Relaxed structures: MoSeTe

In MoSeTe, every Mo atom was replaced by V or W. Each began in the structure of MoSeTe, and the atoms and the lattice relaxed within its symmetry.

MoSeTe (P3m1), relaxed in PBE+D3(BJ) (VASP):
{"group": "P3m1", "cell": {"a": 3.386, "c": 26.438}, "sites": [["Mo", "1a", 0, 0, 0.3717], ["Mo", "1a", 0, 0, 0.871], ["Mo", "1c", "2/3", "1/3", 0.1218], ["Mo", "1c", "2/3", "1/3", 0.6355], ["Se", "1a", 0, 0, 0.0598], ["Se", "1a", 0, 0, 0.1839], ["Se", "1a", 0, 0, 0.6968], ["Se", "1c", "2/3", "1/3", 0.8096], ["Te", "1a", 0, 0, 0.5645], ["Te", "1c", "2/3", "1/3", 0.3013], ["Te", "1c", "2/3", "1/3", 0.4422], ["Te", "1c", "2/3", "1/3", 0.9419]]}

VSeTe (P3m1), spin-polarized, relaxed in PBE+D3(BJ) (VASP):
{"group": "P3m1", "cell": {"a": 3.413, "c": 25.554}, "sites": [["Se", "1a", 0, 0, 0.0608], ["Se", "1a", 0, 0, 0.1822], ["Se", "1a", 0, 0, 0.6967], ["Se", "1c", "2/3", "1/3", 0.8116], ["Te", "1a", 0, 0, 0.5664], ["Te", "1c", "2/3", "1/3", 0.3002], ["Te", "1c", "2/3", "1/3", 0.4403], ["Te", "1c", "2/3", "1/3", 0.9419], ["V", "1a", 0, 0, 0.3702], ["V", "1a", 0, 0, 0.87], ["V", "1c", "2/3", "1/3", 0.1214], ["V", "1c", "2/3", "1/3", 0.6383]]}

WSeTe (P3m1), relaxed in PBE+D3(BJ) (VASP):
{"group": "P3m1", "cell": {"a": 3.387, "c": 26.552}, "sites": [["Se", "1a", 0, 0, 0.0599], ["Se", "1a", 0, 0, 0.184], ["Se", "1a", 0, 0, 0.6966], ["Se", "1c", "2/3", "1/3", 0.8095], ["Te", "1a", 0, 0, 0.5641], ["Te", "1c", "2/3", "1/3", 0.3014], ["Te", "1c", "2/3", "1/3", 0.4425], ["Te", "1c", "2/3", "1/3", 0.942], ["W", "1a", 0, 0, 0.3719], ["W", "1a", 0, 0, 0.8711], ["W", "1c", "2/3", "1/3", 0.1219], ["W", "1c", "2/3", "1/3", 0.635]]}

VSeTe (P3m1), held on the lattice of MoSeTe, spin-polarized, relaxed in PBE+D3(BJ) (VASP):
{"group": "P3m1", "cell": {"a": 3.386, "c": 26.441}, "sites": [["Se", "1a", 0, 0, 0.062], ["Se", "1a", 0, 0, 0.181], ["Se", "1a", 0, 0, 0.696], ["Se", "1c", "2/3", "1/3", 0.8114], ["Te", "1a", 0, 0, 0.5688], ["Te", "1c", "2/3", "1/3", 0.3022], ["Te", "1c", "2/3", "1/3", 0.4398], ["Te", "1c", "2/3", "1/3", 0.9388], ["V", "1a", 0, 0, 0.371], ["V", "1a", 0, 0, 0.8684], ["V", "1c", "2/3", "1/3", 0.1215], ["V", "1c", "2/3", "1/3", 0.639]]}
